RbClF2 (C2/m)

RbClF2 was derived from CsClF2 (C2/m) by replacing Cs by Rb.

How was it computed?
We optimised the atoms and lattice with plane-wave PBEsol in our DFT code, keeping the symmetry. We then ran the hybrid HSE06 (VASP) on the result. For comparison we relaxed it with the machine-learned potential PET-MAD-S 1.6+D3(BJ).

Computing times, on virtual CPUs of a shared AMD EPYC server
Method | k-points | One run
PBEsol (our DFT code) | 7×7×5 | 18 s on 1 CPU
r2SCAN (our DFT code) | 7×7×5 | 14 s on 1 CPU
r2SCAN0 (our DFT code) | 4×4×3 | 30 s on 1 CPU
HSE06 (VASP) | 4×4×3 | not given
HSE06+BSE (VASP) | 7×7×5 | not given
PET-MAD-S 1.6+D3(BJ) | n/a | under 1 s on 1 CPU
One run is the wall time to compute the 4-atom cell from scratch, at fixed geometry with those k-points, plus any analysis of its bands, orbitals and charges, which differs between methods. The time of a method with +BSE in its name includes its semilocal bands and screening, but not the run whose gap it borrows.

Where are the atoms?
data_RbClF2
_symmetry_space_group_name_H-M 'C2/m'
_symmetry_Int_Tables_number 12
_cell_length_a 8.024
_cell_length_b 4.562
_cell_length_c 5.574
_cell_angle_alpha 90
_cell_angle_beta 103.78
_cell_angle_gamma 90
loop_
_atom_site_label
_atom_site_fract_x
_atom_site_fract_y
_atom_site_fract_z
F1 0.3585 0 0.1818
Cl1 0 0.5 0.5
Rb1 0 0 0

What is known of its stability?
At 0 K, PBEsol finds no imaginary vibration at the zone centre.

What does the calculation predict?
Property | PBEsol | HSE06 | PET-MAD-S 1.6+D3(BJ)
Band gap (eV) | 3.51 | 5.51 | n/a
Formation energy (eV/atom) | −1.736 | n/a | −1.861
Volume per atom (Å³) | 24.77 | n/a | 23.04
Mean static permittivity | 5.9 | n/a | n/a
Bulk modulus (GPa) | 12 | n/a | 17

In PBEsol the gap is indirect; the valence edge is mainly Cl p and F p; the conduction edge is mainly Cl p and F p. LDA in the program GPAW has no result, as its relaxation didn't settle in 14 steps. Local-orbital optB88-vdW in the program CP2K has no result, as its relaxation didn't settle in 14 steps. Excitons were added by the Bethe-Salpeter equation (HSE06+BSE, in VASP), on r2SCAN bands moved rigidly to the gap of HSE06. In tests, such excitons' binding energies lay 10 to 90% above those of published calculations. The ions are held still. In a polar crystal their screening weakens the real binding, at times severalfold if it is well under 1 eV. In HSE06+BSE, the lowest direct exciton's binding energy is 4.91 eV. The binding energy counts from the smallest direct gap, and that exciton is dark or weak. The cohesive energies that follow leave out zero-point motion and spin-orbit coupling. Auxiliary-field quantum Monte Carlo (AFQMC, in our DFT code with VASP) gives a cohesive energy of 2.70 ± 0.08 eV/atom at the PBEsol geometry, while PBEsol gives 3.02, r2SCAN gives 2.74, Hartree-Fock gives 1.36 and the RPA on Hartree-Fock's orbitals gives 2.40.